Computed properties of PbCdTe2 (R3m)

This crystal was modelled from PbCdSe2 (R3m; itself made from CdS by substitution) by replacing Se by Te.

How was it computed?
LDA: plane-wave DFT (Quantum ESPRESSO), gave the structure
HSE06@PBE: hybrid DFT (GPAW), at the LDA geometry
SevenNet-l3i5: machine-learned potential, relaxed for itself
rSCAN: meta-GGA DFT (VASP), at the LDA geometry

Computing times, on virtual CPUs of a shared server
Method | k-points | One run
LDA (Quantum ESPRESSO) | 7×7×7 | 4.3 min on 2 CPUs
rSCAN (VASP) | 7×7×7 | not given
HSE06@PBE (GPAW) | 4×4×4 | not given
SevenNet-l3i5 | n/a | under 1 s on 1 CPU
One run is the wall time to compute the 4-atom cell from scratch, at fixed geometry with those k-points, plus any analysis of its bands, orbitals and charges, which differs between methods.

A machine-learned potential finds that this structure, once disturbed, distorts and gains at least 69 meV per atom. The HSE06@PBE k-mesh misses a band edge, which was reached by a step of 0.46 eV along the LDA bands. Spin-orbit coupling is left out of the properties listed below, though the crystal holds Pb and Te. In LDA, the valence edge lies off the points of symmetry and was only roughly located, which at times puts the hole mass 10% or more off.

Where are the atoms?
The crystal is trigonal, R3m (No. 160, hexagonal axes), with a = 4.542 Å, c = 25.697 Å. Its sites are Te 3a (0, 0, 0.8882), 3a (0, 0, 0.3669); Cd 3a (0, 0, 0.9986); Pb 3a (0, 0, 0.4963). Cd has 4 Te at 2.77 to 2.84 Å.

What does the calculation predict?
Property | Method and value
Band gap (eV) | LDA gives 0.67, HSE06@PBE gives 1.16, rSCAN gives 0.95
Formation energy (eV/atom) | LDA gives −0.176, SevenNet-l3i5 gives −0.352
Volume per atom (Å³) | LDA gives 38.25, SevenNet-l3i5 gives 41.88
Harmonic-mean electron mass (m_e) | LDA gives 0.396
Harmonic-mean hole mass (m_e) | LDA gives 0.42

In LDA the gap is indirect; the valence edge is mainly Te p. RevPBE in the program VASP disagrees on the harmonic-mean electron mass, giving 0.215 m_e.

What is known of its stability?
At 0 K, SevenNet-l3i5 finds almost no stiffness against one strain.